Computed properties of CuInSn6 (R-3)

CuInSn6 was modelled from NiAuSn6 (R-3) by replacing Ni by Cu, then replacing Au by In.

Structure relaxed by PBEsol in a DFT program. Relaxed separately: the hybrid HSE06, the machine-learned potential SevenNet-l3i5 and r2SCAN.

Computing times, on virtual CPUs of a shared AMD EPYC server
Method | k-points | One run
PBEsol | 7×7×7 | 59 s on 1 CPU
r2SCAN | 7×7×7 | 73 s on 1 CPU
HSE06 | 6×6×6 | 87 s on 8 CPUs
SevenNet-l3i5 | n/a | under 1 s on 1 CPU
One run is the wall time to compute the 8-atom cell from scratch, at fixed geometry with those k-points, plus any analysis of its bands, orbitals and charges, which differs between methods.

PBEsol: This metal's shear constants change too much with the k-mesh or smearing to give. HSE06 tends to make a metal's bands too wide and its moments too large, so a GGA is often nearer to measurement. The density of states is a broadened average over interpolated bands, and can be 20% or more from the value at the Fermi level itself.

The crystal is trigonal (R-3). Its primitive cell in JSON:
{"lattice_angstrom": [[3.408, 1.9676, 5.0323], [-3.408, 1.9676, 5.0323], [0.0, -3.9352, 5.0323]], "species": ["Cu", "Sn", "Sn", "Sn", "Sn", "Sn", "Sn", "In"], "fractional": [[0.0, 0.0, 0.0], [0.009, 0.2183, 0.5406], [0.991, 0.7817, 0.4594], [0.2183, 0.5406, 0.009], [0.7817, 0.4594, 0.991], [0.5406, 0.009, 0.2183], [0.4594, 0.991, 0.7817], [0.5, 0.5, 0.5]]}

Property | Method and value
Formation energy (eV/atom) | PBEsol gives 0.039, HSE06 gives 0.144, SevenNet-l3i5 gives 0.077, r2SCAN gives 0.159
Volume per atom (Å³) | PBEsol gives 25.31, HSE06 gives 25.85, SevenNet-l3i5 gives 26.39, r2SCAN gives 26.19
Bulk modulus (GPa) | PBEsol gives 51, SevenNet-l3i5 gives 43
Density of states at E_F (states/eV per atom) | PBEsol gives 0.50, HSE06 gives 0.40, r2SCAN gives 0.46
Highest phonon at Γ (cm⁻¹) | PBEsol gives 188, SevenNet-l3i5 gives 150, r2SCAN gives 189

It has no band gap in PBEsol, and the states at the Fermi level are mainly Sn p. It has none in HSE06 either.

At 0 K, SevenNet-l3i5 finds a vibration that is very soft or unstable. In PBEsol it is unstable against its elements.